Relaxed structures: Zr2Ti2Si3GeTe4

The Ti and Zr atoms of Zr2Ti2Si3GeTe4 were arranged in different patterns on the sites that they share. All patterns used one cell of 24 atoms with 8 of these sites, and the atoms and the lattice relaxed.

Zr2Ti2Si3GeTe4 (Fmm2), relaxed in PBEsol:
{"group": "Fmm2", "cell": {"a": 7.295, "b": 7.298, "c": 17.89}, "sites": [["Ge", "4a", 0, 0, 0.6318], ["Si", "4a", 0, 0, 0.1316], ["Si", "8b", 0.25, 0.25, 0.1316], ["Te", "8c", 0, 0.2488, 0.459], ["Te", "8d", 0.2489, 0, 0.8222], ["Ti", "8d", 0.2471, 0, 0.0214], ["Zr", "8c", 0, 0.2479, 0.2508]]}
